Relaxed structures: SeO2

In SeO2, one Se atom in 8 (site 2 of 2) was replaced by Ga or Sb. All runs used one cell of 24 atoms, in which the atoms and the lattice relaxed.

SeO2 (Pmc21), relaxed in rVV10 (our DFT code):
{"group": "Pmc2_1", "cell": {"a": 5.201, "b": 4.557, "c": 7.422}, "sites": [["O", "2a", 0, 0.2678, 0.8], ["O", "2b", 0.5, 0.3875, 0.087], ["O", "4c", 0.2514, 0.1499, 0.4628], ["Se", "2a", 0, 0.1272, 0.0068], ["Se", "2b", 0.5, 0.2561, 0.6302]]}

SeO2 (Pmc21), relaxed in LDA (CP2K):
{"group": "Pmc2_1", "cell": {"a": 5.063, "b": 4.433, "c": 7.111}, "sites": [["O", "2a", 0, 0.2632, 0.7943], ["O", "2b", 0.5, 0.3716, 0.0864], ["O", "4c", 0.2525, 0.1569, 0.4606], ["Se", "2a", 0, 0.1226, 0.0113], ["Se", "2b", 0.5, 0.2652, 0.6364]]}

Ga substituting for Se (site 2 of 2) in SeO2 (Pmc21), 1 in 8, spin-polarized, relaxed in rVV10 (our DFT code):
24
Lattice="-5.2789 4.7433 -0.1143 5.2789 4.7433 -0.1143 0 4.9322 -6.8932" pbc="T T T"
O 1.225 9.917 -6.865
O 4.054 9.917 -6.865
O -3.92 10.26 -6.739
O -1.359 10.26 -6.739
O 0.307 12.984 -5.627
O -0.307 8.241 -5.513
Se 2.639 8.494 -4.556
Se -2.639 8.543 -4.371
O 2.639 6.894 -4.216
O -2.639 6.953 -3.967
Se 0.046 10.364 -3.728
Se -0.046 5.621 -3.614
O 1.309 9.08 -3.331
O -1.309 4.336 -3.217
O -1.41 9.289 -3.05
O 1.41 4.546 -2.936
O -0.205 6.513 -2.244
O 0.205 1.77 -2.13
Ga 2.639 5.291 -1.24
O 2.639 7.162 -1.235
Se -2.639 5.906 -1.048
O 2.639 2.759 -0.501
Se 0.172 8.686 -0.295
Se -0.172 3.943 -0.181

Sb substituting for Se (site 2 of 2) in SeO2 (Pmc21), 1 in 8, spin-polarized, relaxed in rVV10 (our DFT code):
24
Lattice="-5.2689 4.1667 -0.117 5.2689 4.1667 -0.117 0 4.384 -8.3894" pbc="T T T"
Se 0.214 12.164 -8.455
O -1.287 9.595 -8.437
O 1.287 5.428 -8.32
Se -0.214 7.997 -8.338
O 1.271 8.936 -8.117
O 3.998 8.936 -8.117
O -4.856 7.637 -6.715
O -0.413 7.637 -6.715
O -2.634 5.734 -5.615
Se -2.634 7.364 -5.618
Se 2.634 7.479 -5.172
O 2.634 5.835 -4.84
O -1.304 7.544 -4.22
Se -0.218 8.976 -4.219
O 1.304 3.378 -4.103
Se 0.218 4.81 -4.102
O 1.323 7.915 -3.948
O -1.323 3.748 -3.831
O 0.388 5.209 -2.478
O 4.881 5.209 -2.478
O -2.634 6.83 -1.727
Se -2.634 5.204 -1.292
Sb 2.634 5.028 -1.19
O -2.634 2.741 -0.545

Sb substituting for Se (site 2 of 2) in SeO2 (Pmc21), 1 in 8, spin-polarized, relaxed in LDA (CP2K):
24
Lattice="-5.1426 3.9184 -0.1511 5.1426 3.9184 -0.1511 0 4.1915 -8.3836" pbc="T T T"
O -1.236 9.126 -8.54
Se 0.256 11.425 -8.498
O 1.236 5.208 -8.389
Se -0.256 7.507 -8.347
O 1.228 8.427 -8.159
O 3.915 8.427 -8.159
O -4.676 7.273 -6.707
O -0.466 7.273 -6.707
O -2.571 5.342 -5.777
Se -2.571 6.968 -5.711
Se 2.571 7.134 -5.146
O 2.571 5.486 -4.663
O -1.262 7.058 -4.306
Se -0.319 8.561 -4.259
O 1.262 3.139 -4.155
Se 0.319 4.642 -4.108
O 1.28 7.578 -3.969
O -1.28 3.66 -3.818
O 0.487 4.96 -2.473
O 4.655 4.96 -2.473
O -2.571 6.414 -1.902
Se -2.571 4.806 -1.367
Sb 2.571 4.66 -1.243
O -2.571 2.633 -0.46
